Relaxed structures: MgScPdSn

In MgScPdSn, every Pd atom was replaced by Cu, Zn or Rh. Each began in the structure of MgScPdSn, and the atoms and the lattice relaxed within its symmetry.

MgScPdSn (F-43m), relaxed in PBEsol (our DFT code):
{"group": "F-43m", "cell": {"a": 6.71}, "sites": [["Mg", "4b", 0, 0, 0.5], ["Pd", "4c", 0.25, 0.25, 0.25], ["Sc", "4a", 0, 0, 0], ["Sn", "4d", 0.25, 0.25, 0.75]]}

MgScPdSn (F-43m), relaxed in AM05 (VASP):
{"group": "F-43m", "cell": {"a": 6.713}, "sites": [["Mg", "4b", 0, 0, 0.5], ["Pd", "4c", 0.25, 0.25, 0.25], ["Sc", "4a", 0, 0, 0], ["Sn", "4d", 0.25, 0.25, 0.75]]}

MgScPdSn (F-43m), relaxed in SOGGA11 (VASP):
{"group": "F-43m", "cell": {"a": 6.895}, "sites": [["Mg", "4b", 0, 0, 0.5], ["Pd", "4c", 0.25, 0.25, 0.25], ["Sc", "4a", 0, 0, 0], ["Sn", "4d", 0.25, 0.25, 0.75]]}

MgScPdSn (F-43m), relaxed in r2SCAN+rVV10 (VASP):
{"group": "F-43m", "cell": {"a": 6.745}, "sites": [["Mg", "4b", 0, 0, 0.5], ["Pd", "4c", 0.25, 0.25, 0.25], ["Sc", "4a", 0, 0, 0], ["Sn", "4d", 0.25, 0.25, 0.75]]}

MgScPdSn (F-43m), relaxed in HSE06 (our DFT code):
{"group": "F-43m", "cell": {"a": 6.774}, "sites": [["Mg", "4b", 0, 0, 0.5], ["Pd", "4c", 0.25, 0.25, 0.25], ["Sc", "4a", 0, 0, 0], ["Sn", "4d", 0.25, 0.25, 0.75]]}

MgScPdSn (F-43m), relaxed in HISS (our DFT code):
{"group": "F-43m", "cell": {"a": 6.77}, "sites": [["Mg", "4b", 0, 0, 0.5], ["Pd", "4c", 0.25, 0.25, 0.25], ["Sc", "4a", 0, 0, 0], ["Sn", "4d", 0.25, 0.25, 0.75]]}

MgScPdSn (F-43m), relaxed in BLYP (SIESTA):
{"group": "F-43m", "cell": {"a": 6.905}, "sites": [["Mg", "4b", 0, 0, 0.5], ["Pd", "4c", 0.25, 0.25, 0.25], ["Sc", "4a", 0, 0, 0], ["Sn", "4d", 0.25, 0.25, 0.75]]}

MgScCuSn (F-43m), relaxed in PBEsol (our DFT code):
{"group": "F-43m", "cell": {"a": 6.694}, "sites": [["Cu", "4c", 0.25, 0.25, 0.25], ["Mg", "4b", 0, 0, 0.5], ["Sc", "4a", 0, 0, 0], ["Sn", "4d", 0.25, 0.25, 0.75]]}

MgScCuSn (F-43m), relaxed in AM05 (VASP):
{"group": "F-43m", "cell": {"a": 6.7}, "sites": [["Cu", "4c", 0.25, 0.25, 0.25], ["Mg", "4b", 0, 0, 0.5], ["Sc", "4a", 0, 0, 0], ["Sn", "4d", 0.25, 0.25, 0.75]]}

MgScCuSn (F-43m), relaxed in SOGGA11 (VASP):
{"group": "F-43m", "cell": {"a": 6.908}, "sites": [["Cu", "4c", 0.25, 0.25, 0.25], ["Mg", "4b", 0, 0, 0.5], ["Sc", "4a", 0, 0, 0], ["Sn", "4d", 0.25, 0.25, 0.75]]}

MgScCuSn (F-43m), relaxed in r2SCAN+rVV10 (VASP):
{"group": "F-43m", "cell": {"a": 6.725}, "sites": [["Cu", "4c", 0.25, 0.25, 0.25], ["Mg", "4b", 0, 0, 0.5], ["Sc", "4a", 0, 0, 0], ["Sn", "4d", 0.25, 0.25, 0.75]]}

MgScCuSn (F-43m), relaxed in HSE06 (our DFT code):
{"group": "F-43m", "cell": {"a": 6.77}, "sites": [["Cu", "4c", 0.25, 0.25, 0.25], ["Mg", "4b", 0, 0, 0.5], ["Sc", "4a", 0, 0, 0], ["Sn", "4d", 0.25, 0.25, 0.75]]}

MgScCuSn (F-43m), relaxed in HISS (our DFT code):
{"group": "F-43m", "cell": {"a": 6.761}, "sites": [["Cu", "4c", 0.25, 0.25, 0.25], ["Mg", "4b", 0, 0, 0.5], ["Sc", "4a", 0, 0, 0], ["Sn", "4d", 0.25, 0.25, 0.75]]}

MgScCuSn (F-43m), relaxed in BLYP (SIESTA):
{"group": "F-43m", "cell": {"a": 6.874}, "sites": [["Cu", "4c", 0.25, 0.25, 0.25], ["Mg", "4b", 0, 0, 0.5], ["Sc", "4a", 0, 0, 0], ["Sn", "4d", 0.25, 0.25, 0.75]]}

MgScZnSn (F-43m), unstable to distortion according to a learned potential, relaxed in PBEsol (our DFT code):
{"group": "F-43m", "cell": {"a": 6.83}, "sites": [["Mg", "4b", 0, 0, 0.5], ["Sc", "4a", 0, 0, 0], ["Sn", "4d", 0.25, 0.25, 0.75], ["Zn", "4c", 0.25, 0.25, 0.25]]}

MgScZnSn (F-43m), unstable to distortion according to a learned potential, relaxed in AM05 (VASP):
{"group": "F-43m", "cell": {"a": 6.833}, "sites": [["Mg", "4b", 0, 0, 0.5], ["Sc", "4a", 0, 0, 0], ["Sn", "4d", 0.25, 0.25, 0.75], ["Zn", "4c", 0.25, 0.25, 0.25]]}

MgScZnSn (F-43m), unstable to distortion according to a learned potential, relaxed in r2SCAN+rVV10 (VASP):
{"group": "F-43m", "cell": {"a": 6.86}, "sites": [["Mg", "4b", 0, 0, 0.5], ["Sc", "4a", 0, 0, 0], ["Sn", "4d", 0.25, 0.25, 0.75], ["Zn", "4c", 0.25, 0.25, 0.25]]}

MgScZnSn (F-43m), unstable to distortion according to a learned potential, relaxed in HSE06 (our DFT code):
{"group": "F-43m", "cell": {"a": 6.909}, "sites": [["Mg", "4b", 0, 0, 0.5], ["Sc", "4a", 0, 0, 0], ["Sn", "4d", 0.25, 0.25, 0.75], ["Zn", "4c", 0.25, 0.25, 0.25]]}

MgScZnSn (F-43m), unstable to distortion according to a learned potential, relaxed in HISS (our DFT code):
{"group": "F-43m", "cell": {"a": 6.894}, "sites": [["Mg", "4b", 0, 0, 0.5], ["Sc", "4a", 0, 0, 0], ["Sn", "4d", 0.25, 0.25, 0.75], ["Zn", "4c", 0.25, 0.25, 0.25]]}

MgScRhSn (F-43m), unstable to distortion according to a learned potential, relaxed in PBEsol (our DFT code):
{"group": "F-43m", "cell": {"a": 6.621}, "sites": [["Mg", "4b", 0, 0, 0.5], ["Rh", "4c", 0.25, 0.25, 0.25], ["Sc", "4a", 0, 0, 0], ["Sn", "4d", 0.25, 0.25, 0.75]]}

MgScRhSn (F-43m), unstable to distortion according to a learned potential, relaxed in AM05 (VASP):
{"group": "F-43m", "cell": {"a": 6.623}, "sites": [["Mg", "4b", 0, 0, 0.5], ["Rh", "4c", 0.25, 0.25, 0.25], ["Sc", "4a", 0, 0, 0], ["Sn", "4d", 0.25, 0.25, 0.75]]}

MgScRhSn (F-43m), unstable to distortion according to a learned potential, relaxed in r2SCAN+rVV10 (VASP):
{"group": "F-43m", "cell": {"a": 6.652}, "sites": [["Mg", "4b", 0, 0, 0.5], ["Rh", "4c", 0.25, 0.25, 0.25], ["Sc", "4a", 0, 0, 0], ["Sn", "4d", 0.25, 0.25, 0.75]]}

MgScRhSn (F-43m), unstable to distortion according to a learned potential, relaxed in HSE06 (our DFT code):
{"group": "F-43m", "cell": {"a": 6.662}, "sites": [["Mg", "4b", 0, 0, 0.5], ["Rh", "4c", 0.25, 0.25, 0.25], ["Sc", "4a", 0, 0, 0], ["Sn", "4d", 0.25, 0.25, 0.75]]}

MgScRhSn (F-43m), unstable to distortion according to a learned potential, relaxed in HISS (our DFT code):
{"group": "F-43m", "cell": {"a": 6.651}, "sites": [["Mg", "4b", 0, 0, 0.5], ["Rh", "4c", 0.25, 0.25, 0.25], ["Sc", "4a", 0, 0, 0], ["Sn", "4d", 0.25, 0.25, 0.75]]}

MgScCuSn (F-43m), held on the lattice of MgScPdSn, relaxed in r2SCAN (our DFT code):
{"group": "F-43m", "cell": {"a": 6.764}, "sites": [["Cu", "4c", 0.25, 0.25, 0.25], ["Mg", "4b", 0, 0, 0.5], ["Sc", "4a", 0, 0, 0], ["Sn", "4d", 0.25, 0.25, 0.75]]}

MgScCuSn (F-43m), held on the lattice of MgScPdSn, relaxed in PBEsol (our DFT code):
{"group": "F-43m", "cell": {"a": 6.71}, "sites": [["Cu", "4c", 0.25, 0.25, 0.25], ["Mg", "4b", 0, 0, 0.5], ["Sc", "4a", 0, 0, 0], ["Sn", "4d", 0.25, 0.25, 0.75]]}

MgScCuSn (F-43m), held on the lattice of MgScPdSn, relaxed in AM05 (VASP):
{"group": "F-43m", "cell": {"a": 6.713}, "sites": [["Cu", "4c", 0.25, 0.25, 0.25], ["Mg", "4b", 0, 0, 0.5], ["Sc", "4a", 0, 0, 0], ["Sn", "4d", 0.25, 0.25, 0.75]]}

MgScCuSn (F-43m), held on the lattice of MgScPdSn, relaxed in r2SCAN+rVV10 (VASP):
{"group": "F-43m", "cell": {"a": 6.745}, "sites": [["Cu", "4c", 0.25, 0.25, 0.25], ["Mg", "4b", 0, 0, 0.5], ["Sc", "4a", 0, 0, 0], ["Sn", "4d", 0.25, 0.25, 0.75]]}

MgScCuSn (F-43m), held on the lattice of MgScPdSn, relaxed in HSE06 (our DFT code):
{"group": "F-43m", "cell": {"a": 6.774}, "sites": [["Cu", "4c", 0.25, 0.25, 0.25], ["Mg", "4b", 0, 0, 0.5], ["Sc", "4a", 0, 0, 0], ["Sn", "4d", 0.25, 0.25, 0.75]]}

MgScCuSn (F-43m), held on the lattice of MgScPdSn, relaxed in HISS (our DFT code):
{"group": "F-43m", "cell": {"a": 6.77}, "sites": [["Cu", "4c", 0.25, 0.25, 0.25], ["Mg", "4b", 0, 0, 0.5], ["Sc", "4a", 0, 0, 0], ["Sn", "4d", 0.25, 0.25, 0.75]]}
